Relaxed structures: Ba3Zr2TiO9

In Ba3Zr2TiO9, one Ba atom in 9 (site 2 of 2) was replaced by Rb or Gd. All runs used one cell of 45 atoms, in which the atoms and the lattice relaxed.

Ba3Zr2TiO9 (P-3m1), relaxed in PBEsol:
{"group": "P-3m1", "cell": {"a": 5.807, "c": 7.118}, "sites": [["Ba", "1a", 0, 0, 0], ["Ba", "2d", "1/3", "2/3", 0.3358], ["O", "3e", 0, 0.5, 0], ["O", "6i", 0.1613, 0.3225, 0.6597], ["Ti", "1b", 0, 0, 0.5], ["Zr", "2d", "1/3", "2/3", 0.827]]}

Rb substituting for Ba (site 2 of 2) in Ba3Zr2TiO9 (P-3m1), 1 in 9, spin-polarized, relaxed in PBEsol:
{"group": "R3", "cell": {"a": 10.065, "c": 21.346}, "sites": [["Ba", "3a", 0, 0, 0.5547], ["Ba", "3a", 0, 0, 0.8884], ["Ba", "9b", 0.0001, 0.6664, 0.3333], ["Ba", "9b", 0.0002, 0.3335, 0.7787], ["O", "9b", 0.0004, 0.8238, 0.1113], ["O", "9b", 0.0023, 0.8301, 0.4473], ["O", "9b", 0.0024, 0.168, 0.6662], ["O", "9b", 0.0065, 0.5098, 0.553], ["O", "9b", 0.1628, 0.829, 0.553], ["O", "9b", 0.1629, 0.6693, 0.4462], ["O", "9b", 0.163, 0.4954, 0.0028], ["O", "9b", 0.1635, 0.8242, 0.2198], ["O", "9b", 0.1666, 0.0016, 0.9997], ["Rb", "3a", 0, 0, 0.2219], ["Ti", "9b", 0.0005, 0.6659, 0.8338], ["Zr", "3a", 0, 0, 0.0587], ["Zr", "3a", 0, 0, 0.3905], ["Zr", "3a", 0, 0, 0.7242], ["Zr", "9b", 0.0021, 0.3348, 0.9422]]}

Rb substituting for Ba (site 2 of 2) in Ba3Zr2TiO9 (P-3m1), 1 in 9, spin-polarized, relaxed in r2SCAN:
{"group": "R3", "cell": {"a": 10.123, "c": 21.468}, "sites": [["Ba", "3a", 0, 0, 0.2216], ["Ba", "3a", 0, 0, 0.8879], ["Ba", "9b", 0.0001, 0.6666, 0.6664], ["Ba", "9b", 0.0004, 0.3336, 0.1121], ["O", "9b", 0.0003, 0.8239, 0.4449], ["O", "9b", 0.0018, 0.1678, 0.9996], ["O", "9b", 0.002, 0.8297, 0.7806], ["O", "9b", 0.0061, 0.5096, 0.8864], ["O", "9b", 0.1627, 0.6689, 0.7796], ["O", "9b", 0.1628, 0.8291, 0.8864], ["O", "9b", 0.1632, 0.8243, 0.5531], ["O", "9b", 0.1633, 0.4959, 0.3359], ["O", "9b", 0.1666, 0.0011, 0.3332], ["Rb", "3a", 0, 0, 0.5551], ["Ti", "9b", 0.0008, 0.6683, 0.5003], ["Zr", "3a", 0, 0, 0.0574], ["Zr", "3a", 0, 0, 0.3919], ["Zr", "3a", 0, 0, 0.7235], ["Zr", "9b", 0.0022, 0.3349, 0.2756]]}
